Relaxed structures: HfTaTi2Si4

Hydrostatic pressure was applied to HfTaTi2Si4. The atoms and the lattice relaxed at each pressure.

HfTaTi2Si4 (Pmm2), at 3 GPa, relaxed in PBE (VASP):
{"group": "Pmm2", "cell": {"a": 3.647, "b": 7.522, "c": 4.5}, "sites": [["Hf", "1a", 0, 0, 0.0479], ["Si", "2g", 0, 0.258, 0.55], ["Si", "2h", 0.5, 0.2612, 0.0533], ["Ta", "1c", 0.5, 0, 0.5481], ["Ti", "1b", 0, 0.5, 0.0513], ["Ti", "1d", 0.5, 0.5, 0.5521]]}

HfTaTi2Si4 (Pmm2), at 3 GPa, relaxed in vdW-DF-cx (SIESTA) (doubtful):
{"group": "Pmm2", "cell": {"a": 3.626, "b": 7.538, "c": 4.453}, "sites": [["Hf", "1a", 0, 0, 0.0511], ["Si", "2g", 0, 0.2582, 0.5508], ["Si", "2h", 0.5, 0.2611, 0.0504], ["Ta", "1c", 0.5, 0, 0.5512], ["Ti", "1b", 0, 0.5, 0.0507], ["Ti", "1d", 0.5, 0.5, 0.5506]]}

HfTaTi2Si4 (started in Pmm2), at 6 GPa, relaxed in PBE (VASP):
{"group": "Pmmm", "cell": {"a": 3.626, "b": 4.444, "c": 7.504}, "sites": [["Hf", "1e", 0, 0.5, 0], ["Si", "2q", 0, 0, 0.2586], ["Si", "2t", 0.5, 0.5, 0.2614], ["Ta", "1b", 0.5, 0, 0], ["Ti", "1d", 0.5, 0, 0.5], ["Ti", "1g", 0, 0.5, 0.5]]}

HfTaTi2Si4 (started in Pmm2), at 6 GPa, relaxed in vdW-DF-cx (SIESTA) (doubtful):
{"group": "Pmmm", "cell": {"a": 3.606, "b": 4.399, "c": 7.52}, "sites": [["Hf", "1e", 0, 0.5, 0], ["Si", "2q", 0, 0, 0.2587], ["Si", "2t", 0.5, 0.5, 0.2614], ["Ta", "1b", 0.5, 0, 0], ["Ti", "1d", 0.5, 0, 0.5], ["Ti", "1g", 0, 0.5, 0.5]]}

HfTaTi2Si4 (Pmm2), at 9 GPa, relaxed in PBE (VASP):
{"group": "Pmm2", "cell": {"a": 3.608, "b": 7.489, "c": 4.39}, "sites": [["Hf", "1a", 0, 0, 0.0509], ["Si", "2g", 0, 0.2591, 0.5509], ["Si", "2h", 0.5, 0.2616, 0.0506], ["Ta", "1c", 0.5, 0, 0.5508], ["Ti", "1b", 0, 0.5, 0.0507], ["Ti", "1d", 0.5, 0.5, 0.5505]]}
